Relaxed structures: CaScPt2Ga2

In CaScPt2Ga2, one Sc atom in 6 was replaced by Mg, Nb or Hf. All runs used one cell of 36 atoms, in which the atoms and the lattice relaxed.

CaScPt2Ga2 (P-3m1), relaxed in r2SCAN:
{"group": "P-3m1", "cell": {"a": 4.38, "c": 6.967}, "sites": [["Ca", "1a", 0, 0, 0], ["Ga", "2d", "1/3", "2/3", 0.2911], ["Pt", "2d", "1/3", "2/3", 0.7012], ["Sc", "1b", 0, 0, 0.5]]}

CaScPt2Ga2 (P-3m1), relaxed in PBEsol:
{"group": "P-3m1", "cell": {"a": 4.372, "c": 6.808}, "sites": [["Ca", "1a", 0, 0, 0], ["Ga", "2d", "1/3", "2/3", 0.7101], ["Pt", "2d", "1/3", "2/3", 0.2972], ["Sc", "1b", 0, 0, 0.5]]}

CaScPt2Ga2 (P-3m1), relaxed in HSE06:
{"group": "P-3m1", "cell": {"a": 4.403, "c": 6.93}, "sites": [["Ca", "1a", 0, 0, 0], ["Ga", "2d", "1/3", "2/3", 0.7078], ["Pt", "2d", "1/3", "2/3", 0.2989], ["Sc", "1b", 0, 0, 0.5]]}

CaScPt2Ga2 (P-3m1), relaxed in HISS:
{"group": "P-3m1", "cell": {"a": 4.39, "c": 6.945}, "sites": [["Ca", "1a", 0, 0, 0], ["Ga", "2d", "1/3", "2/3", 0.7065], ["Pt", "2d", "1/3", "2/3", 0.2998], ["Sc", "1b", 0, 0, 0.5]]}

Mg substituting for Sc in CaScPt2Ga2 (P-3m1), 1 in 6, relaxed in r2SCAN:
{"group": "P-31m", "cell": {"a": 7.57, "c": 13.963}, "sites": [["Ca", "2e", 0, 0, 0.25], ["Ca", "4h", "1/3", "2/3", 0.25], ["Ga", "6k", 0, 0.3332, 0.1031], ["Ga", "6k", 0, 0.3334, 0.6047], ["Mg", "1a", 0, 0, 0], ["Pt", "6k", 0, 0.3316, 0.8997], ["Pt", "6k", 0, 0.3332, 0.3992], ["Sc", "1b", 0, 0, 0.5], ["Sc", "2c", "1/3", "2/3", 0], ["Sc", "2d", "1/3", "2/3", 0.5]]}

Mg substituting for Sc in CaScPt2Ga2 (P-3m1), 1 in 6, relaxed in PBEsol:
{"group": "P-31m", "cell": {"a": 7.564, "c": 13.617}, "sites": [["Ca", "2e", 0, 0, 0.2499], ["Ca", "4h", "1/3", "2/3", 0.2502], ["Ga", "6k", 0, 0.3334, 0.104], ["Ga", "6k", 0, 0.3335, 0.6053], ["Mg", "1a", 0, 0, 0], ["Pt", "6k", 0, 0.332, 0.8986], ["Pt", "6k", 0, 0.333, 0.3983], ["Sc", "1b", 0, 0, 0.5], ["Sc", "2c", "1/3", "2/3", 0], ["Sc", "2d", "1/3", "2/3", 0.5]]}

Mg substituting for Sc in CaScPt2Ga2 (P-3m1), 1 in 6, relaxed in HSE06:
{"group": "P-31m", "cell": {"a": 7.608, "c": 13.909}, "sites": [["Ca", "2e", 0, 0, 0.251], ["Ca", "4h", "1/3", "2/3", 0.2504], ["Ga", "6k", 0, 0.3335, 0.6039], ["Ga", "6k", 0, 0.3348, 0.1027], ["Mg", "1a", 0, 0, 0], ["Pt", "6k", 0, 0.33, 0.9001], ["Pt", "6k", 0, 0.3331, 0.3996], ["Sc", "1b", 0, 0, 0.5], ["Sc", "2c", "1/3", "2/3", 0], ["Sc", "2d", "1/3", "2/3", 0.5]]}

Nb substituting for Sc in CaScPt2Ga2 (P-3m1), 1 in 6, relaxed in r2SCAN:
{"group": "P-31m", "cell": {"a": 7.582, "c": 13.889}, "sites": [["Ca", "2e", 0, 0, 0.2496], ["Ca", "4h", "1/3", "2/3", 0.2519], ["Ga", "6k", 0, 0.3315, 0.3983], ["Ga", "6k", 0, 0.3338, 0.895], ["Nb", "1b", 0, 0, 0.5], ["Pt", "6k", 0, 0.3329, 0.1011], ["Pt", "6k", 0, 0.3354, 0.5981], ["Sc", "1a", 0, 0, 0], ["Sc", "2c", "1/3", "2/3", 0], ["Sc", "2d", "1/3", "2/3", 0.5]]}

Nb substituting for Sc in CaScPt2Ga2 (P-3m1), 1 in 6, relaxed in PBEsol:
{"group": "P-31m", "cell": {"a": 7.564, "c": 13.618}, "sites": [["Ca", "2e", 0, 0, 0.2504], ["Ca", "4h", "1/3", "2/3", 0.2483], ["Ga", "6k", 0, 0.3303, 0.1025], ["Ga", "6k", 0, 0.3337, 0.6056], ["Nb", "1a", 0, 0, 0], ["Pt", "6k", 0, 0.3329, 0.3985], ["Pt", "6k", 0, 0.3366, 0.901], ["Sc", "1b", 0, 0, 0.5], ["Sc", "2c", "1/3", "2/3", 0], ["Sc", "2d", "1/3", "2/3", 0.5]]}

Nb substituting for Sc in CaScPt2Ga2 (P-3m1), 1 in 6, relaxed in HSE06:
{"group": "P-31m", "cell": {"a": 7.615, "c": 13.85}, "sites": [["Ca", "2e", 0, 0, 0.2498], ["Ca", "4h", "1/3", "2/3", 0.2521], ["Ga", "6k", 0, 0.3324, 0.601], ["Ga", "6k", 0, 0.3338, 0.1045], ["Nb", "1b", 0, 0, 0.5], ["Pt", "6k", 0, 0.3329, 0.8993], ["Pt", "6k", 0, 0.3338, 0.4027], ["Sc", "1a", 0, 0, 0], ["Sc", "2c", "1/3", "2/3", 0], ["Sc", "2d", "1/3", "2/3", 0.5]]}

Hf substituting for Sc in CaScPt2Ga2 (P-3m1), 1 in 6, relaxed in r2SCAN:
{"group": "P-31m", "cell": {"a": 7.584, "c": 13.962}, "sites": [["Ca", "2e", 0, 0, 0.2489], ["Ca", "4h", "1/3", "2/3", 0.2496], ["Ga", "6k", 0, 0.3334, 0.8958], ["Ga", "6k", 0, 0.3369, 0.3947], ["Hf", "1b", 0, 0, 0.5], ["Pt", "6k", 0, 0.3297, 0.599], ["Pt", "6k", 0, 0.3334, 0.1005], ["Sc", "1a", 0, 0, 0], ["Sc", "2c", "1/3", "2/3", 0], ["Sc", "2d", "1/3", "2/3", 0.5]]}

Hf substituting for Sc in CaScPt2Ga2 (P-3m1), 1 in 6, relaxed in PBEsol:
{"group": "P-31m", "cell": {"a": 7.571, "c": 13.664}, "sites": [["Ca", "2e", 0, 0, 0.2513], ["Ca", "4h", "1/3", "2/3", 0.2505], ["Ga", "6k", 0, 0.3333, 0.6047], ["Ga", "6k", 0, 0.3368, 0.1061], ["Hf", "1a", 0, 0, 0], ["Pt", "6k", 0, 0.3299, 0.9003], ["Pt", "6k", 0, 0.3335, 0.399], ["Sc", "1b", 0, 0, 0.5], ["Sc", "2c", "1/3", "2/3", 0], ["Sc", "2d", "1/3", "2/3", 0.5]]}

Hf substituting for Sc in CaScPt2Ga2 (P-3m1), 1 in 6, relaxed in HSE06:
{"group": "P-31m", "cell": {"a": 7.62, "c": 13.923}, "sites": [["Ca", "2e", 0, 0, 0.2487], ["Ca", "4h", "1/3", "2/3", 0.2494], ["Ga", "6k", 0, 0.3334, 0.1036], ["Ga", "6k", 0, 0.3367, 0.6047], ["Hf", "1b", 0, 0, 0.5], ["Pt", "6k", 0, 0.3301, 0.4012], ["Pt", "6k", 0, 0.3334, 0.8999], ["Sc", "1a", 0, 0, 0], ["Sc", "2c", "1/3", "2/3", 0], ["Sc", "2d", "1/3", "2/3", 0.5]]}

Hf substituting for Sc in CaScPt2Ga2 (P-3m1), 1 in 6, relaxed in HISS:
{"group": "P-31m", "cell": {"a": 7.599, "c": 13.933}, "sites": [["Ca", "2e", 0, 0, 0.249], ["Ca", "4h", "1/3", "2/3", 0.2497], ["Ga", "6k", 0, 0.3334, 0.8969], ["Ga", "6k", 0, 0.3366, 0.3962], ["Hf", "1b", 0, 0, 0.5], ["Pt", "6k", 0, 0.3302, 0.5985], ["Pt", "6k", 0, 0.3333, 0.0999], ["Sc", "1a", 0, 0, 0], ["Sc", "2c", "1/3", "2/3", 0], ["Sc", "2d", "1/3", "2/3", 0.5]]}
